Computed properties of Mg2TlInI8 (Cmmm)

The starting structure is that of CaPbI4 (Cmmm), with Ca replaced by Mg and Pb replaced by equal parts of Tl and In in one ordered arrangement.

Structure relaxed by PBEsol in the program VASP. Also run on that structure: the hybrid HSE06@PBE (GPAW). Relaxed separately: the machine-learned potential SevenNet-0.

Computing times, on virtual CPUs of a shared server
Method | k-points | One run
PBEsol (VASP) | 4×4×3 | not given
HSE06@PBE (GPAW) | 2×2×2 | 2.9 min on 4 CPUs
SevenNet-0 | n/a | under 1 s on 1 CPU
One run is the wall time to compute the 12-atom cell from scratch, at fixed geometry with those k-points, plus any analysis of its bands, orbitals and charges, which differs between methods.

A machine-learned potential finds that this structure, once disturbed, distorts and gains at least 67 meV per atom. Spin-orbit coupling is left out of the properties listed below, though the crystal holds I and Tl. The formation energy's elemental references include the I2 molecule.

data_Mg2TlInI8
_symmetry_space_group_name_H-M 'Cmmm'
_symmetry_Int_Tables_number 65
_cell_length_a 9.949
_cell_length_b 10.202
_cell_length_c 9.033
_cell_angle_alpha 90
_cell_angle_beta 90
_cell_angle_gamma 90
loop_
_atom_site_label
_atom_site_fract_x
_atom_site_fract_y
_atom_site_fract_z
Mg1 0 0.5 0.2506
In1 0 0 0.5
I1 0.2067 0 0.2735
I2 0 0.3206 0
I3 0 0.303 0.5
Tl1 0 0 0

Mg has 6 I at 2.91 to 3.02 Å; Tl has 6 I at 3.21 to 3.27 Å; In has 6 I at 2.90 to 3.09 Å.

Property | Method and value
Band gap (eV) | PBEsol gives 0.11, HSE06@PBE gives 0.60
Formation energy (eV/atom) | PBEsol gives −0.877, SevenNet-0 gives −0.878
Volume per atom (Å³) | PBEsol gives 38.20, SevenNet-0 gives 42.03

At 0 K, SevenNet-0 finds it unstable, with imaginary vibration at the zone centre (down to 46i cm⁻¹).